BiPSe2I2 (Pm)

This crystal was derived from BiAsSe2I2 (Pm) by replacing As by P.

Method
r2SCAN+D3(BJ): meta-GGA DFT (our DFT code), gave the structure
r2SCAN0: hybrid DFT (our DFT code), at the r2SCAN+D3(BJ) geometry
rVV10: plane-wave DFT (our DFT code), relaxed for itself

Computing times, on virtual CPUs of a shared AMD EPYC server
Method | k-points | One run
r2SCAN+D3(BJ) (our DFT code) | 4×7×4 | 95 s on 1 CPU
r2SCAN+D3(BJ) (VASP) | 4×7×4 | not given
rVV10 (our DFT code) | 4×7×4 | 63 s on 1 CPU
r2SCAN (our DFT code) | 4×7×4 | 58 s on 1 CPU
r2SCAN0 (our DFT code) | 2×4×2 | 1.7 min on 1 CPU
RPA@r2SCAN (VASP) | n/a | not given
One run is the wall time to compute the 6-atom cell from scratch, at fixed geometry with those k-points, plus any analysis of its bands, orbitals and charges, which differs between methods. The RPA's time for a cell covers about twenty starts of its program, on the primitive cell and several k-meshes, which count as one run.

Spin-orbit coupling is left out of the properties listed below, though the crystal holds Bi and I. The formation energy's elemental references include the I2 molecule and orthorhombic P. r2SCAN0 is a global hybrid on r2SCAN. r2SCAN0 typically makes a semiconductor's gap 0.7 eV too wide.

Structure
data_BiPSe2I2
_symmetry_space_group_name_H-M 'Pm'
_symmetry_Int_Tables_number 6
_cell_length_a 6.837
_cell_length_b 3.997
_cell_length_c 7.189
_cell_angle_alpha 90
_cell_angle_beta 93.86
_cell_angle_gamma 90
loop_
_atom_site_label
_atom_site_fract_x
_atom_site_fract_y
_atom_site_fract_z
P1 0.9964 0.5 0.5736
Se1 0.7923 0 0.6548
Se2 0.2241 0.5 0.8267
I1 0.2691 0 0.3839
I2 0.6969 0.5 0.1542
Bi1 0.0008 0 0.0107

Properties
Property | r2SCAN+D3(BJ) | r2SCAN0 | rVV10
Band gap (eV) | 0.94 | 2.00 | 0.70
Formation energy (eV/atom) | −0.345 | n/a | −0.368
Volume per atom (Å³) | 32.67 | n/a | 33.11
Harmonic-mean electron mass (m_e) | 0.283 | n/a | 0.206

In r2SCAN+D3(BJ) the gap is indirect. PBEsol+D3 in the program GPAW disagrees on the volume per atom, giving 30.11 Å³. The hybrid HSE06+D3(BJ) in our DFT code has no result, as its relaxation didn't settle in 14 steps. The hybrid HSE06+D3(BJ) in the program VASP has no result, as its relaxation didn't settle in 14 steps. The cohesive energies that follow leave out zero-point motion and spin-orbit coupling. Auxiliary-field quantum Monte Carlo (AFQMC, in our DFT code with VASP) gives a cohesive energy of 2.57 ± 0.09 eV/atom at the r2SCAN+D3(BJ) geometry, while PBEsol gives 2.87, r2SCAN gives 2.43, Hartree-Fock gives 0.52 and the RPA on Hartree-Fock's orbitals gives 2.01.

Stability
At 0 K, r2SCAN+D3(BJ) finds it unstable, with imaginary vibration at the zone centre (down to 125i cm⁻¹). The RPA's numerical error is about 5 meV per atom in a crystal with a clear gap and 15 in one without, or at times three times that, so it doesn't resolve smaller differences. In RPA@r2SCAN (VASP), at the r2SCAN+D3(BJ) geometry, this crystal's formation energy from the elements is −0.273 eV/atom.